Monoclinic NaO2Br from first principles

NaO2Br was modelled from NaO2Cl (C2/c) by replacing Cl by Br.

PBEsol: plane-wave DFT (VASP), gave the structure
HSE06: hybrid DFT (VASP), at the PBEsol geometry
MACE-MPA-0: machine-learned potential, relaxed for itself
r2SCAN: meta-GGA DFT (VASP), relaxed for itself

Computing times, on virtual CPUs of a shared Intel Xeon server
Method | k-points | One run
PBEsol (VASP) | 6×6×5 | 3.2 min on 1 CPU
r2SCAN (VASP) | 6×6×5 | 3.7 min on 1 CPU
v2-sregTM (VASP) | 6×6×5 | 2.9 min on 1 CPU
DSH (VASP) | 3×3×3 | 93 s on 8 CPUs
HSE06 (VASP) | 4×4×3 | 3.6 min on 16 CPUs
MACE-MPA-0 | n/a | under 1 s on 1 CPU
One run is the wall time to compute the 8-atom cell from scratch, at fixed geometry with those k-points, plus any analysis of its bands, orbitals and charges, which differs between methods. One run of DSH (VASP) leaves out the run for its permittivity. Semilocal runs correct the energies, forces and stresses of HSE06 (VASP) for a coarse k-mesh, and a single run's time leaves them out.

The formation energy's elemental references include the Br2 molecule. The HSE06 k-mesh is coarse, which can put its gap about 0.05 eV off.

The crystal is monoclinic (C2/c). Its primitive cell in POSCAR format:
NaO2Br
1.0
3.2994 -3.2426 -0.0876
3.2994 3.2426 -0.0876
-3.0555 0 5.8625
O Na Br
4 2 2
Direct
0.9565 0.3442 0.16
0.0435 0.6558 0.84
0.6558 0.0435 0.34
0.3442 0.9565 0.66
0.8753 0.1247 0.75
0.1247 0.8753 0.25
0.3585 0.6415 0.75
0.6415 0.3585 0.25

Na has 6 O at 2.39 to 2.49 Å.

Property | PBEsol | HSE06 | MACE-MPA-0 | r2SCAN
Band gap (eV) | 1.49 | 3.19 | n/a | 1.95
Formation energy (eV/atom) | −0.710 | n/a | −0.791 | −0.726
Volume per atom (Å³) | 15.46 | n/a | 16.80 | 15.37
Mean static permittivity | 5.8 | n/a | n/a | n/a
Bulk modulus (GPa) | 27 | n/a | 25 | n/a
Harmonic-mean electron mass (m_e) | 0.737 | 0.717 | n/a | 0.730
Harmonic-mean hole mass (m_e) | 3.29 | 3.78 | n/a | 3.71

In PBEsol the gap is direct; the valence edge is mainly O p and Br p; the conduction edge is mainly Br p and O p. The hybrid DSH in the program VASP disagrees on the band gap, giving 5.10 eV.

At 0 K, PBEsol finds no imaginary vibration at the zone centre.